Crystal record: K2SnHfTeSe3 (Pm)

This crystal was derived from K2SnHfSe4 (P2/m) by replacing 25% of the Se by Te in an ordered pattern.

Method
Our DFT code relaxed the cell in r2SCAN, with our DFT code's soft PAW datasets, plane waves to 500 eV, Gaussian smearing of 0.02 eV. That geometry also served for the hybrid HSE06 (PySCF). A copy was also relaxed with PBEsol (our DFT code).

Computing times, on virtual CPUs of a shared Intel Xeon server
Method | k-points | One run
r2SCAN (our DFT code) | 4×6×3 | 3.3 min on 1 CPU
PBEsol (our DFT code) | 4×6×3 | 1.7 min on 1 CPU
mBEEF (VASP) | 4×6×3 | not given
mBJ (VASP) | 4×6×3 | not given
HSE06 (PySCF) | 2×3×2 | not given
One run is the wall time to compute the 8-atom cell from scratch, at fixed geometry with those k-points, plus any analysis of its bands, orbitals and charges, which differs between methods.

Spin-orbit coupling is left out of the properties listed below, though the crystal holds Te.

Structure
The crystal is monoclinic (Pm). Its primitive cell in POSCAR format:
K2SnHfTeSe3
1.0
7.5211 0 -0.0951
0 4.1773 0
-2.3655 0 7.6579
K Te Se Sn Hf
2 1 3 1 1
Direct
0.982 0 0.9941
0.5025 0.5 0.036
0.2322 0 0.7105
0.7971 0 0.3037
0.2218 0.5 0.2919
0.7605 0.5 0.6829
0.5063 0 0.497
0.9975 0.5 0.4838

Hf has 4 Se at 2.61 to 2.73 and 2 Te at 2.97 Å; Sn has 5 Se at 2.91 to 3.08 and 1 Te at 3.06 Å.

Properties
Property | Method and value
Band gap (eV) | r2SCAN gives 0.38, HSE06 gives 0.75, PBEsol gives 0.09
Formation energy (eV/atom) | r2SCAN gives −1.190, PBEsol gives −1.023
Volume per atom (Å³) | r2SCAN gives 29.96, PBEsol gives 28.97
Bulk modulus (GPa) | PBEsol gives 33
Harmonic-mean hole mass (m_e) | r2SCAN gives 0.32
Shear modulus (GPa) | PBEsol gives 21

In r2SCAN the gap is indirect; the valence edge is mainly Se p and Sn s; the conduction edge is mainly Hf d.

Stability
At 0 K, r2SCAN finds no imaginary vibration at the zone centre. Its r2SCAN energy of mixing from K2SnHfSe4 and K2SnHfTe4 in the P2/m structure is +10 meV/atom.